Relaxed structures: Ni2GaSi

Films of Ni2GaSi with (110) faces were cut to different thicknesses. Each has the bulk's composition, and bare surfaces. Indices refer to the conventional cell of the ordered crystal (P4/mmm). The in-plane lattice was held at the bulk's, and all atoms relaxed.

Ni2GaSi (P4/mmm), relaxed in PBEsol:
{"group": "P4/mmm", "cell": {"a": 2.789, "c": 5.872}, "sites": [["Ga", "1c", 0.5, 0.5, 0], ["Ni", "2g", 0, 0, 0.2782], ["Si", "1d", 0.5, 0.5, 0.5]]}

The (110) surface of Ni2GaSi (P4/mmm), 3.9 Å film, relaxed in r2SCAN:
8
Lattice="5.8703 0 0 0 3.9413 0 0 0 14.9718" pbc="T T F"
Si 2.935 0 6.427
Ga 0 0 6.498
Ni 1.643 1.971 6.578
Ni 4.227 1.971 6.578
Ni 1.643 0 8.394
Ni 4.227 0 8.394
Ga 0 1.971 8.474
Si 2.935 1.971 8.545

The (110) surface of Ni2GaSi (P4/mmm), 3.9 Å film, relaxed in PBEsol:
8
Lattice="5.8715 0 0 0 3.9437 0 0 0 14.9718" pbc="T T F"
Si 2.936 0 6.422
Ga 0 0 6.489
Ni 1.642 1.972 6.584
Ni 4.23 1.972 6.584
Ni 1.642 0 8.388
Ni 4.23 0 8.388
Ga 0 1.972 8.483
Si 2.936 1.972 8.55

The (110) surface of Ni2GaSi (P4/mmm), 5.9 Å film, relaxed in r2SCAN:
12
Lattice="5.8703 0 0 0 3.9413 0 0 0 16.9437" pbc="T T F"
Ga 0 0 6.413
Si 2.935 0 6.43
Ni 1.618 1.971 6.596
Ni 4.252 1.971 6.596
Ni 1.643 0 8.472
Ni 4.227 0 8.472
Ga 0 1.971 8.472
Si 2.935 1.971 8.472
Ni 1.618 1.971 10.348
Ni 4.252 1.971 10.348
Ga 0 0 10.531
Si 2.935 0 10.513

The (110) surface of Ni2GaSi (P4/mmm), 5.9 Å film, relaxed in PBEsol:
12
Lattice="5.8715 0 0 0 3.9437 0 0 0 16.9437" pbc="T T F"
Ga 0 0 6.409
Si 2.936 0 6.427
Ni 1.617 1.972 6.597
Ni 4.255 1.972 6.597
Ni 1.645 0 8.472
Ni 4.227 0 8.472
Ga 0 1.972 8.472
Si 2.936 1.972 8.472
Ni 1.617 1.972 10.346
Ni 4.255 1.972 10.346
Ga 0 0 10.535
Si 2.936 0 10.517

The (110) surface of Ni2GaSi (P4/mmm), 7.9 Å film, relaxed in r2SCAN:
16
Lattice="5.8703 0 0 0 3.9413 0 0 0 18.9155" pbc="T T F"
Ga 0 0 6.363
Si 2.935 0 6.449
Ni 1.594 1.971 6.596
Ni 4.276 1.971 6.596
Si 2.935 1.971 8.449
Ni 1.641 0 8.511
Ni 4.23 0 8.511
Ga 0 1.971 8.456
Ni 1.641 1.971 10.405
Ni 4.23 1.971 10.405
Ga 0 0 10.46
Si 2.935 0 10.467
Ni 1.594 0 12.32
Ni 4.276 0 12.32
Si 2.935 1.971 12.466
Ga 0 1.971 12.552

The (110) surface of Ni2GaSi (P4/mmm), 7.9 Å film, relaxed in PBEsol:
16
Lattice="5.8715 0 0 0 3.9437 0 0 0 18.9155" pbc="T T F"
Ga 0 0 6.359
Si 2.936 0 6.439
Ni 1.595 1.972 6.599
Ni 4.276 1.972 6.599
Ni 1.641 0 8.505
Ni 4.231 0 8.505
Ga 0 1.972 8.457
Si 2.936 1.972 8.454
Ni 1.641 1.972 10.41
Ni 4.231 1.972 10.41
Ga 0 0 10.458
Si 2.936 0 10.462
Ni 1.595 0 12.317
Ni 4.276 0 12.317
Si 2.936 1.972 12.476
Ga 0 1.972 12.557
